Relaxed structures: CdHg3Zn4Te8

One point defect at a time was put into CdHg3Zn4Te8: Zn vacancy (site 1 of 3); Te vacancy (next to 1 Cd, 2 Hg and 1 Zn); Te vacancy (next to 4 Zn). The perfect cell has 32 atoms. Its lattice was held, and the atoms relaxed.

CdHg3Zn4Te8 (Pmm2), relaxed in r2SCAN:
{"group": "Pmm2", "cell": {"a": 4.472, "b": 8.968, "c": 12.719}, "sites": [["Cd", "1d", 0.5, 0.5, 0.9927], ["Hg", "1c", 0.5, 0, 0.5114], ["Hg", "2g", 0, 0.2539, 0.2501], ["Te", "1a", 0, 0, 0.379], ["Te", "1a", 0, 0, 0.8691], ["Te", "1b", 0, 0.5, 0.3912], ["Te", "1b", 0, 0.5, 0.8606], ["Te", "2h", 0.5, 0.2391, 0.1138], ["Te", "2h", 0.5, 0.2603, 0.6349], ["Zn", "1c", 0.5, 0, 0.989], ["Zn", "1d", 0.5, 0.5, 0.5095], ["Zn", "2g", 0, 0.2491, 0.75]]}

CdHg3Zn4Te8 (Pmm2), relaxed in PBEsol:
{"group": "Pmm2", "cell": {"a": 4.437, "b": 8.892, "c": 12.591}, "sites": [["Cd", "1b", 0, 0.5, 0.9927], ["Hg", "1a", 0, 0, 0.5114], ["Hg", "2h", 0.5, 0.2538, 0.2499], ["Te", "1c", 0.5, 0, 0.379], ["Te", "1c", 0.5, 0, 0.8694], ["Te", "1d", 0.5, 0.5, 0.3907], ["Te", "1d", 0.5, 0.5, 0.8607], ["Te", "2g", 0, 0.2393, 0.114], ["Te", "2g", 0, 0.2603, 0.6349], ["Zn", "1a", 0, 0, 0.9892], ["Zn", "1b", 0, 0.5, 0.509], ["Zn", "2h", 0.5, 0.2487, 0.7501]]}

A neutral Zn vacancy (site 1 of 3) in CdHg3Zn4Te8 (Pmm2), 32-atom cell, relaxed in r2SCAN:
31
Lattice="8.9442 0 0 0 -8.9681 0 -4.4721 0 -12.7194" pbc="T T T"
Zn -2.292 -8.926 -12.524
Zn 2.292 -8.926 -12.524
Cd -2.336 -4.478 -12.542
Cd 2.336 -4.478 -12.542
Te 4.472 -8.961 -11.025
Te 0 -4.499 -10.956
Te 0 -0.024 -11.048
Te 4.472 -4.327 -10.76
Zn 4.472 -6.707 -9.651
Zn 0 -6.759 -9.532
Zn 0 -2.27 -9.44
Te -2.316 -2.399 -8.18
Te 2.316 -2.399 -8.18
Te -2.248 -6.665 -8.07
Te 2.248 -6.665 -8.07
Hg -2.251 -0.13 -6.599
Hg 2.251 -0.13 -6.599
Zn -2.199 -4.453 -6.527
Zn 2.199 -4.453 -6.527
Te 0 -4.479 -4.96
Te 4.472 -4.459 -5.009
Te 0 -0.028 -4.866
Te 4.472 -8.936 -4.835
Hg 0 -6.715 -3.201
Hg 4.472 -6.617 -3.172
Hg 4.472 -2.259 -3.19
Hg 0 -2.264 -3.143
Te 2.23 -6.794 -1.449
Te 6.715 -6.794 -1.449
Te 2.245 -2.132 -1.42
Te 6.699 -2.132 -1.42

A neutral Zn vacancy (site 1 of 3) in CdHg3Zn4Te8 (Pmm2), 32-atom cell, relaxed in PBEsol:
31
Lattice="8.8743 0 0 0 -8.8921 0 -4.4372 0 -12.5908" pbc="T T T"
Zn -2.281 -8.856 -12.392
Zn 2.281 -8.856 -12.392
Cd -2.332 -4.44 -12.405
Cd 2.332 -4.44 -12.405
Te 0 -0.03 -10.938
Te 4.437 -0.026 -10.881
Te 0 -4.457 -10.848
Te 4.437 -4.241 -10.611
Zn 4.437 -6.643 -9.567
Zn 0 -6.704 -9.439
Zn 0 -2.248 -9.335
Te -2.335 -2.375 -8.13
Te 2.335 -2.375 -8.13
Te -2.235 -6.608 -7.995
Te 2.235 -6.608 -7.995
Zn -2.189 -4.406 -6.467
Zn 2.189 -4.406 -6.467
Hg -2.239 -0.128 -6.534
Hg 2.239 -0.128 -6.534
Te 4.437 -4.43 -4.954
Te 0 -4.435 -4.92
Te 4.437 -8.863 -4.782
Te 0 -0.033 -4.831
Hg 0 -6.66 -3.184
Hg 4.437 -2.249 -3.154
Hg 4.437 -6.572 -3.122
Hg 0 -2.246 -3.113
Te 2.2 -6.736 -1.428
Te 6.674 -6.736 -1.428
Te 2.226 -2.12 -1.405
Te 6.649 -2.12 -1.405

A neutral Te vacancy (next to 1 Cd, 2 Hg and 1 Zn) in CdHg3Zn4Te8 (Pmm2), 32-atom cell, relaxed in r2SCAN:
31
Lattice="8.9442 0 0 0 -8.9681 0 -4.4721 0 -12.7194" pbc="T T T"
Cd -2.236 -4.365 -12.663
Zn 2.236 -8.357 -12.257
Te -0.033 -8.938 -11.078
Te 4.505 -8.938 -11.078
Te 0.123 -4.415 -11.119
Te 4.349 -4.415 -11.119
Zn 0.06 -6.659 -9.572
Zn 4.412 -6.659 -9.572
Zn 0.017 -2.254 -9.565
Zn 4.455 -2.254 -9.565
Te -2.236 -6.594 -8.156
Te -2.236 -2.326 -8.117
Te 2.236 -2.349 -8.067
Te 2.236 -6.713 -7.964
Hg -2.236 -8.892 -6.502
Zn -2.236 -4.498 -6.483
Zn 2.236 -4.48 -6.431
Hg 2.236 -0.149 -6.265
Te -0.033 -4.473 -4.94
Te 4.506 -4.473 -4.94
Te -0.1 -0.283 -4.668
Te 4.573 -0.283 -4.668
Hg 0.094 -6.806 -3.351
Hg 4.378 -6.806 -3.351
Hg -0.756 -2.523 -2.708
Hg 5.228 -2.523 -2.708
Te 2.236 -2.143 -1.65
Te 6.708 -6.771 -1.583
Te 2.236 -6.772 -1.482
Cd 6.708 -4.198 -0.389
Zn 2.236 -0.039 -0.049

A neutral Te vacancy (next to 1 Cd, 2 Hg and 1 Zn) in CdHg3Zn4Te8 (Pmm2), 32-atom cell, relaxed in PBEsol:
31
Lattice="8.8743 0 0 0 -8.8921 0 -4.4372 0 -12.5908" pbc="T T T"
Cd -2.219 -4.318 -12.519
Zn 2.219 -8.282 -12.123
Te -0.042 -8.865 -10.959
Te 4.479 -8.865 -10.959
Te 0.153 -4.374 -11.039
Te 4.284 -4.374 -11.039
Zn 0.064 -6.592 -9.486
Zn 4.373 -6.592 -9.486
Zn 0.019 -2.246 -9.477
Zn 4.418 -2.246 -9.477
Te -2.219 -6.543 -8.072
Te -2.219 -2.319 -8.036
Te 2.219 -2.339 -7.979
Te 2.219 -6.66 -7.871
Hg -2.219 -8.838 -6.44
Zn -2.219 -4.467 -6.409
Zn 2.219 -4.445 -6.346
Hg 2.219 -0.15 -6.205
Te -0.037 -4.453 -4.871
Te 4.474 -4.453 -4.871
Te -0.102 -0.295 -4.608
Te 4.539 -0.295 -4.608
Hg 0.067 -6.767 -3.273
Hg 4.37 -6.767 -3.273
Hg -0.715 -2.509 -2.7
Hg 5.152 -2.509 -2.7
Te 2.219 -2.126 -1.652
Te 2.219 -6.708 -1.458
Te 6.656 -6.669 -1.545
Cd 6.656 -4.036 -0.489
Zn 2.219 -0.041 -0.044

A neutral Te vacancy (next to 4 Zn) in CdHg3Zn4Te8 (Pmm2), 32-atom cell, relaxed in r2SCAN:
31
Lattice="8.9442 0 0 0 -8.9681 0 -4.4721 0 -12.7194" pbc="T T T"
Zn -2.678 -0.001 -12.542
Te -0.343 -0.001 -11.198
Te 4.476 -4.483 -11.069
Te -0.006 -4.484 -10.971
Zn -0.182 -6.818 -9.711
Zn -0.182 -2.151 -9.709
Zn 4.386 -6.239 -9.18
Zn 4.387 -2.729 -9.178
Te 2.08 -6.672 -8.108
Te 2.08 -2.297 -8.106
Te -2.282 -6.64 -8.03
Te -2.281 -2.328 -8.029
Zn 2.169 -4.485 -6.508
Zn 6.644 -4.485 -6.443
Hg -2.237 0.001 -6.401
Hg 2.249 0.001 -6.435
Te -0.047 -4.484 -5.024
Te 4.418 -4.488 -4.977
Te 0.005 0 -4.778
Te 4.467 -0.001 -4.779
Hg -0.048 -6.606 -3.162
Hg -0.048 -2.363 -3.161
Hg 4.529 -6.681 -3.125
Hg 4.527 -2.294 -3.131
Te 2.233 -6.836 -1.509
Te 2.235 -2.132 -1.511
Te 6.761 -6.926 -1.375
Te 6.759 -2.042 -1.378
Zn 8.293 -0.001 -0.147
Cd 2.326 -4.484 -0.033
Cd 6.648 -4.484 -0.032

A neutral Te vacancy (next to 4 Zn) in CdHg3Zn4Te8 (Pmm2), 32-atom cell, relaxed in PBEsol:
31
Lattice="8.8743 0 0 0 -8.8921 0 -4.4372 0 -12.5908" pbc="T T T"
Zn -2.612 0 -12.423
Te -0.291 0 -11.12
Te 4.436 -4.449 -10.98
Te 0.007 -4.447 -10.864
Zn -0.168 -6.765 -9.615
Zn -0.167 -2.128 -9.618
Zn 4.35 -6.184 -9.088
Zn 4.35 -2.712 -9.09
Te -2.252 -6.586 -7.952
Te 2.053 -6.611 -8.014
Te -2.251 -2.309 -7.954
Te 2.053 -2.284 -8.016
Zn 2.149 -4.447 -6.423
Zn 6.6 -4.447 -6.377
Hg 2.235 -0.002 -6.379
Hg -2.221 -0.002 -6.348
Te -0.051 -4.446 -4.946
Te 4.388 -4.442 -4.92
Te 0.006 0 -4.732
Te 4.432 0 -4.732
Hg -0.078 -6.57 -3.119
Hg 4.479 -6.618 -3.102
Hg -0.078 -2.322 -3.12
Hg 4.48 -2.268 -3.096
Te 2.204 -6.78 -1.495
Te 2.203 -2.114 -1.493
Te 6.678 -6.893 -1.348
Te 6.681 -2.001 -1.345
Zn 8.258 -8.891 -0.136
Cd 6.596 -4.448 -0.056
Cd 2.312 -4.448 -0.024
